Relaxed structures: Ga2AlInAsSb3

In Ga2AlInAsSb3, every Sb atom was replaced by P or Bi. Each began in the structure of Ga2AlInAsSb3, and the atoms and the lattice relaxed within its symmetry.

Ga2AlInAsP3 (Cm), relaxed in PBEsol (VASP):
{"group": "Cm", "cell": {"a": 13.105, "b": 3.962, "c": 6.886, "beta": 99.89}, "sites": [["Al", "2a", 0.2456, 0, 0.7371], ["As", "2a", 0.3021, 0.5, 0.9356], ["Ga", "2a", 0.2516, 0.5, 0.2637], ["Ga", "2a", 0.4989, 0, 0.4987], ["In", "2a", 0.0045, 0, 0.9998], ["P", "2a", 0.0623, 0, 0.6683], ["P", "2a", 0.0697, 0.5, 0.2081], ["P", "2a", 0.3153, 0, 0.4388]]}

Ga2AlInAsBi3 (Cm), held on the lattice of Ga2AlInAsSb3, relaxed in PBEsol (VASP):
{"group": "Cm", "cell": {"a": 14.369, "b": 4.317, "c": 7.485, "beta": 100.07}, "sites": [["Al", "2a", 0.2445, 0.5, 0.2307], ["As", "2a", 0.2005, 0, 0.0691], ["Bi", "2a", 0.1844, 0.5, 0.5604], ["Bi", "2a", 0.4312, 0, 0.8068], ["Bi", "2a", 0.4333, 0.5, 0.3135], ["Ga", "2a", 0.2427, 0, 0.7649], ["Ga", "2a", 0.4957, 0, 0.5004], ["In", "2a", 0.0178, 0, 0.0042]]}
